Relaxed structures: Pd2MnTe4

In Pd2MnTe4, one Te atom in 16 was replaced by Se or Sb. All runs used one cell of 28 atoms, in which the atoms and the lattice relaxed.

Se substituting for Te in Pd2MnTe4 (I41/amd), 1 in 16, spin-polarized, relaxed in PBEsol:
28
Lattice="-5.5243 -0.0107 -5.5243 -5.5051 0 5.5051 0.0107 11.0239 0.0107" pbc="T T T"
Te -4.19 9.695 -4.19
Pd -4.145 1.362 -4.145
Te -4.076 4.045 -4.076
Mn -8.274 2.747 -2.768
Mn -2.62 8.401 -2.62
Te -4.069 1.426 -1.454
Te -1.453 4.009 -1.453
Te -6.997 9.576 -1.492
Pd -1.381 1.314 -1.381
Pd -4.134 4.126 -1.388
Pd -6.892 6.898 -1.387
Te -6.822 4.21 -1.317
Te -4.188 6.836 -1.315
Se -1.25 9.749 -1.25
Mn -0.011 5.485 -0.011
Mn -5.53 10.997 -0.025
Te -1.31 1.298 1.303
Te -4.205 4.199 1.3
Te -6.82 6.836 1.317
Pd -1.365 9.644 1.34
Te -6.96 1.426 1.436
Pd -6.893 4.126 1.371
Pd -4.135 6.885 1.37
Te -1.447 6.959 1.439
Te -4.063 9.58 1.442
Te -4.066 6.959 4.058
Pd -4.165 9.644 4.14
Te -4.202 1.298 4.195
